Relaxed structures: Al3PAs2

One point defect at a time was put into Al3PAs2: Al vacancy (next to 4 As); P vacancy. The perfect cell has 24 atoms. Its lattice was held, and the atoms relaxed.

A neutral Al vacancy (next to 4 As) in Al3PAs2 (P3m1), 24-atom cell, relaxed in r2SCAN:
{"group": "P3m1", "cell": {"a": 7.935, "c": 9.718}, "sites": [["Al", "1b", "1/3", "2/3", 0.6758], ["Al", "1c", "2/3", "1/3", 0.9945], ["Al", "3d", 0.0015, 0.5008, 0.331], ["Al", "3d", 0.1633, 0.3267, 0.9973], ["Al", "3d", 0.3326, 0.1663, 0.6707], ["As", "1a", 0, 0, 0.0939], ["As", "1b", "1/3", "2/3", 0.421], ["As", "3d", 0.0013, 0.5007, 0.0789], ["As", "3d", 0.3269, 0.1634, 0.4161], ["P", "1c", "2/3", "1/3", 0.7493], ["P", "3d", 0.1656, 0.3312, 0.7501]]}

A neutral P vacancy in Al3PAs2 (P3m1), 24-atom cell, spin-polarized, relaxed in r2SCAN:
{"group": "P3m1", "cell": {"a": 7.935, "c": 9.718}, "sites": [["Al", "1a", 0, 0, 0.9467], ["Al", "1b", "1/3", "2/3", 0.3421], ["Al", "1c", "2/3", "1/3", 0.6686], ["Al", "3d", 0.1671, 0.3342, 0.6829], ["Al", "3d", 0.3282, 0.1641, 0.3294], ["Al", "3d", 0.5013, 0.0025, 0.9984], ["As", "1b", "1/3", "2/3", 0.0859], ["As", "1c", "2/3", "1/3", 0.4117], ["As", "3d", 0.1645, 0.3289, 0.4275], ["As", "3d", 0.3207, 0.1604, 0.0738], ["P", "3d", 0.5014, 0.0027, 0.7532]]}
